Relaxed structures: Ga2AlAs3

One point defect at a time was put into Ga2AlAs3: As-on-Al antisite; As vacancy (next to 1 Al and 3 Ga); Ga-on-As antisite (next to 1 Al and 3 Ga). The perfect cell has 30 atoms. Its lattice was held, and the atoms relaxed.

Ga2AlAs3 (Cm), relaxed in PBEsol (GPAW):
{"group": "Cm", "cell": {"a": 6.964, "b": 12.068, "c": 4.028, "beta": 125.34}, "sites": [["Al", "2a", 0.0007, 0.5, 0.0007], ["As", "2a", 0.2489, 0.5, 0.749], ["As", "4b", 0.2505, 0.1664, 0.7505], ["Ga", "4b", 0.4998, 0.3332, 0.9996]]}

A neutral As-on-Al antisite in Ga2AlAs3 (Cm), 30-atom cell, relaxed in PBEsol (GPAW):
30
Lattice="-6.0342 -6.0415 2.8404 6.0342 -6.0415 2.8404 0 8.0554 5.6807" pbc="T T T"
As 0 0.004 1.425
Al 0 -2.001 2.828
Al 0 -6.003 2.852
Al 0 2 2.85
As -2.012 -6.047 4.254
As 2.012 -6.047 4.254
As -2 -2.001 4.254
As 2 -2.001 4.254
As -2.014 2.014 4.256
As 2.014 2.014 4.256
Ga -2.006 -8.03 5.709
Ga 2.006 -8.03 5.709
Ga -2.035 -4.026 5.652
Ga 2.035 -4.026 5.652
Ga -2.027 0.006 5.67
Ga 2.027 0.006 5.67
Ga -1.999 4.024 5.675
Ga 1.999 4.024 5.675
As 0 -4.141 7.023
As 0 -8.075 7.128
As -4.028 -0.007 7.094
As 4.028 -0.007 7.094
As 0 0.108 7.053
As 0 4.045 7.107
Al 0 -6.073 8.522
As 0 -2.02 8.514
Ga -4.023 1.982 8.534
Ga 4.023 1.982 8.534
As -2.085 -2.011 10.011
As 2.085 -2.011 10.011

A neutral As vacancy (next to 1 Al and 3 Ga) in Ga2AlAs3 (Cm), 30-atom cell, relaxed in PBEsol (GPAW):
29
Lattice="-6.0342 -6.0415 2.8404 6.0342 -6.0415 2.8404 0 8.0554 5.6807" pbc="T T T"
As 0.003 0.069 1.418
Ga 4.012 -5.736 2.784
Al -0.022 -2.007 2.808
Al 0.026 2.065 2.858
As 2.031 -2.034 4.191
As -2.02 2.058 4.249
As -2.013 -6.197 4.27
As 1.992 -5.978 4.253
As -2.002 -2.052 4.267
As 2.025 2.017 4.316
Ga -1.998 -8.42 5.536
Ga 2.038 -8.04 5.672
Ga -2.044 -4.131 5.678
Ga 1.965 -3.977 5.705
Ga -2.037 0.009 5.667
Ga 2.04 -0.043 5.674
Ga -2.005 4.089 5.68
Ga 2.303 4.012 5.825
As -0.014 -8.055 7.055
As -4.016 -0.057 7.127
As -0.029 -0.014 7.11
As 4.012 0.13 7.143
As 0.075 4.036 7.079
As -0.06 -4.028 7.161
Al -0.033 -6.076 8.541
Ga -4.012 2.002 8.511
Al -0.022 2.031 8.512
Al -0.137 -1.998 8.563
As 1.951 -2.005 9.932

A neutral Ga-on-As antisite (next to 1 Al and 3 Ga) in Ga2AlAs3 (Cm), 30-atom cell, relaxed in PBEsol (GPAW):
30
Lattice="-6.0342 -6.0415 2.8404 6.0342 -6.0415 2.8404 0 8.0554 5.6807" pbc="T T T"
As 0.009 -0.029 1.446
Al 0.009 -6.036 2.841
Ga 4.032 -6.011 2.841
Al -0.018 1.998 2.832
Ga -4.027 -6.045 2.854
Al 0.023 -2.032 2.853
As -2.007 -2.003 4.245
As 2.005 2.016 4.238
As 2.01 -6.07 4.268
As -2.005 -6.033 4.261
As 2.031 -2.018 4.274
As -2.016 2.007 4.265
Ga -2 -8.064 5.664
Ga 1.991 -8.06 5.707
Ga -2.025 -4.007 5.669
Ga 2.021 -4.046 5.67
Ga -2.023 -0.002 5.688
Ga 2.029 0.018 5.675
Ga -2.017 4.014 5.692
Ga 2.049 4.045 5.663
As -0.014 -8.053 7.134
As -0.012 -4.028 7.082
As -4.044 0.014 7.083
As 0.004 0.017 7.087
As 4.018 -0.01 7.123
As 0.017 4.026 7.097
Al -0.027 -6.021 8.52
Al 0.014 -1.997 8.473
Ga -2.019 -2.032 9.964
As 1.992 -2.014 9.951
